K2Y2Si2SeS7 (P1)

K2Y2Si2SeS7 was modelled from KYSiS4 (P21) by replacing 12.5% of the S by Se in an ordered pattern.

Method
We optimised the atoms and lattice with plane-wave HSE06 in VASP. We then ran G0W0@r2SCAN (VASP) on the result. For comparison we relaxed it with r2SCAN (VASP).

Computing times, on virtual CPUs of a shared Intel Xeon server
Method | k-points | One run
HSE06 (VASP) | 3×3×2 | 11 min on 16 CPUs
r2SCAN (VASP) | 5×4×3 | 2.8 min on 6 CPUs
G0W0@r2SCAN (VASP) | 2×2×2 | 16 min on 16 CPUs
evGW@r2SCAN (VASP) | 2×2×2 | 27 min on 16 CPUs
One run is the wall time to compute the 14-atom cell from scratch, at fixed geometry with those k-points, plus any analysis of its bands, orbitals and charges, which differs between methods. Semilocal runs correct the energies, forces and stresses of HSE06 (VASP) for a coarse k-mesh, and a single run's time leaves them out.

The G0W0@r2SCAN gap is rough, as its basis and k-mesh aren't fully converged. The formation energy's elemental references include the S8 molecule. The HSE06 k-mesh is coarse, which can put its gap about 0.05 eV off.

Structure
The crystal is triclinic (P1). Its primitive cell in POSCAR format:
K2Y2Si2SeS7
1.0
6.446 -0.0383 0.0664
-0.0397 6.6371 0.003
-2.5356 0.0196 8.3043
Si Se S K Y
2 1 7 2 2
Direct
0.2777 0.4878 0.1754
0.7299 0.9833 0.8306
0.0824 0.4363 0.9188
0.9225 0.9278 0.068
0.0724 0.4842 0.3238
0.9278 0.9824 0.6766
0.4764 0.7505 0.2037
0.5345 0.2438 0.8064
0.4891 0.7528 0.7848
0.5094 0.2549 0.2188
0.2254 0.0005 0.4348
0.7534 0.5061 0.5575
0.2729 0.0144 0.9507
0.7263 0.5234 0.0502

Stability
At 0 K, the machine-learned potential MACE-MPA-0 finds no imaginary vibration in a supercell of 56 atoms.

Properties
Band gap (eV): HSE06 gives 3.69, G0W0@r2SCAN gives 4.38, r2SCAN gives 3.04
Formation energy (eV/atom): HSE06 gives −1.551, r2SCAN gives −1.631
Volume per atom (Å³): HSE06 gives 25.46, r2SCAN gives 25.17

In HSE06 the gap is indirect; the valence edge is mainly S p and Se p. evGW@r2SCAN tends to overestimate gaps. The self-consistent evGW@r2SCAN in the program VASP gives a band gap of 4.78 eV.